Relaxed structures: Cr

In pure Cr, one Cr atom in 32 (12-fold site) was replaced by Al or Pd. All runs used one cell of 32 atoms, in which the atoms and the lattice relaxed.

Cr (Pm-3n), relaxed in mBEEF (VASP):
{"group": "Pm-3n", "cell": {"a": 4.455}, "sites": [["Cr", "2a", 0, 0, 0], ["Cr", "6d", 0, 0.25, 0.5]]}

Cr (Pm-3n), relaxed in HSE12s (our DFT code):
{"group": "Pm-3n", "cell": {"a": 4.465}, "sites": [["Cr", "2a", 0, 0, 0], ["Cr", "6d", 0, 0.25, 0.5]]}

Al substituting for Cr (12-fold site) in Cr (Pm-3n), 1 in 32, relaxed in r2SCAN (our DFT code):
{"group": "Im-3", "cell": {"a": 9.034}, "sites": [["Al", "2a", 0, 0, 0], ["Cr", "6b", 0, 0, 0.5], ["Cr", "8c", 0.25, 0.25, 0.25], ["Cr", "24g", 0, 0.1265, 0.2523], ["Cr", "24g", 0, 0.3763, 0.2509]]}

Al substituting for Cr (12-fold site) in Cr (Pm-3n), 1 in 32, relaxed in PBEsol (our DFT code):
{"group": "Im-3", "cell": {"a": 8.992}, "sites": [["Al", "2a", 0, 0, 0], ["Cr", "6b", 0, 0, 0.5], ["Cr", "8c", 0.25, 0.25, 0.25], ["Cr", "24g", 0, 0.1264, 0.2525], ["Cr", "24g", 0, 0.3758, 0.2509]]}

Al substituting for Cr (12-fold site) in Cr (Pm-3n), 1 in 32, relaxed in mBEEF (VASP):
{"group": "Im-3", "cell": {"a": 8.93}, "sites": [["Al", "2a", 0, 0, 0], ["Cr", "6b", 0, 0, 0.5], ["Cr", "8c", 0.25, 0.25, 0.25], ["Cr", "24g", 0, 0.1272, 0.2527], ["Cr", "24g", 0, 0.3763, 0.251]]}

Al substituting for Cr (12-fold site) in Cr (Pm-3n), 1 in 32, relaxed in HSE06 (our DFT code):
{"group": "Im-3", "cell": {"a": 8.972}, "sites": [["Al", "2a", 0, 0, 0], ["Cr", "6b", 0, 0, 0.5], ["Cr", "8c", 0.25, 0.25, 0.25], ["Cr", "24g", 0, 0.127, 0.2525], ["Cr", "24g", 0, 0.3768, 0.2509]]}

Pd substituting for Cr (12-fold site) in Cr (Pm-3n), 1 in 32, relaxed in r2SCAN (our DFT code):
{"group": "Im-3", "cell": {"a": 9.046}, "sites": [["Cr", "6b", 0, 0, 0.5], ["Cr", "8c", 0.25, 0.25, 0.25], ["Cr", "24g", 0, 0.1273, 0.2554], ["Cr", "24g", 0, 0.3747, 0.2511], ["Pd", "2a", 0, 0, 0]]}

Pd substituting for Cr (12-fold site) in Cr (Pm-3n), 1 in 32, relaxed in PBEsol (our DFT code):
{"group": "Im-3", "cell": {"a": 9.004}, "sites": [["Cr", "6b", 0, 0, 0.5], ["Cr", "8c", 0.25, 0.25, 0.25], ["Cr", "24g", 0, 0.1269, 0.2553], ["Cr", "24g", 0, 0.3751, 0.2513], ["Pd", "2a", 0, 0, 0]]}

Pd substituting for Cr (12-fold site) in Cr (Pm-3n), 1 in 32, relaxed in mBEEF (VASP):
{"group": "Im-3", "cell": {"a": 8.943}, "sites": [["Cr", "6b", 0, 0, 0.5], ["Cr", "8c", 0.25, 0.25, 0.25], ["Cr", "24g", 0, 0.1289, 0.2556], ["Cr", "24g", 0, 0.3738, 0.2513], ["Pd", "2a", 0, 0, 0]]}

Pd substituting for Cr (12-fold site) in Cr (Pm-3n), 1 in 32, relaxed in HSE06 (our DFT code):
{"group": "Im-3", "cell": {"a": 8.984}, "sites": [["Cr", "6b", 0, 0, 0.5], ["Cr", "8c", 0.25, 0.25, 0.25], ["Cr", "24g", 0, 0.1293, 0.2558], ["Cr", "24g", 0, 0.3725, 0.2515], ["Pd", "2a", 0, 0, 0]]}
